Monoclinic CuAsSe4 from first principles

CuAsSe4 was derived from CuAsO4 (C2/m) by replacing O by Se, then relaxing it anew from a structure of space group C2/c.

How was it computed?
We optimised the atoms and lattice with plane-wave PBEsol in Quantum ESPRESSO, keeping the symmetry. We then ran MS-B86bl (VASP) on the result. For comparison we relaxed it with the machine-learned potential PET-OMAD-S.

Computing times, on virtual CPUs of a shared Intel Xeon server
Method | k-points | One run
PBEsol (Quantum ESPRESSO) | 5×5×3 | 2 min on 8 CPUs
MS-B86bl (VASP) | 5×5×3 | not given
r2SCAN (VASP) | 5×5×3 | not given
HSE06 (VASP) | 6×6×4 | not given
PET-OMAD-S | n/a | under 1 s on 1 CPU
PBEsol+DMFT (w2dynamics) | 6×6×4 | not given
One run is the wall time to compute the 12-atom cell from scratch, at fixed geometry with those k-points, plus any analysis of its bands, orbitals and charges, which differs between methods. HSE06 (VASP) takes its exact exchange from every second k-point along each axis. DMFT's k-points and times are for primitive cells, which can have fewer atoms, and one run covers its bands and all the iterations of its loop.

A machine-learned potential finds that this structure, once disturbed, distorts and gains at least 28 meV per atom. MS-B86bl is a meta-GGA “made simple”, meant for molecules on metals. The density of states is a broadened average over interpolated bands, and can be 20% or more from the value at the Fermi level itself.

Where are the atoms?
The crystal is monoclinic (C2/c). Its primitive cell in fractional coordinates:
a, b, c = 5.981, 5.981, 8.427 Å; α, β, γ = 97.34°, 97.34°, 79.79°
Se 0.7312 0.2737 0.0314
Se 0.2688 0.7263 0.9686
Se 0.7263 0.2688 0.4686
Se 0.2737 0.7312 0.5314
Se 0.218 0.2998 0.8096
Se 0.782 0.7002 0.1904
Se 0.7002 0.782 0.6904
Se 0.2998 0.218 0.3096
Cu 0 0.5 0
Cu 0.5 0 0.5
As 0.9316 0.0684 0.25
As 0.0684 0.9316 0.75

What does the calculation predict?
Property | Method and value
Formation energy (eV/atom) | PBEsol gives 0.066, PET-OMAD-S gives 0.076
Volume per atom (Å³) | PBEsol gives 24.38, PET-OMAD-S gives 23.58
Density of states within 0.4 eV of E_F (states/eV per atom) | PBEsol gives 0.27, MS-B86bl gives 0.22

It has no band gap in PBEsol, and the states at the Fermi level are mainly Se p. r2SCAN in the program VASP disagrees on the volume per atom, giving 26.17 Å³. Dynamical mean-field theory (PBEsol+DMFT in w2dynamics; U = 9.4 eV and J = 0.98 eV on Cu d; a static U of 2 eV on As p and 3 eV on Se p) describes the paramagnet at 600 K. Such results depend on U and J, and some true Mott insulators stay metals. The paramagnet is a Fermi liquid. It has a mass enhancement of 1.0 and no large unscreened d moment.

What is known of its stability?
At 0 K, PET-OMAD-S finds it unstable, with imaginary vibration at the zone centre (down to 77i cm⁻¹). In PBEsol another structure, of space group C2/m, lies 96 meV/atom lower.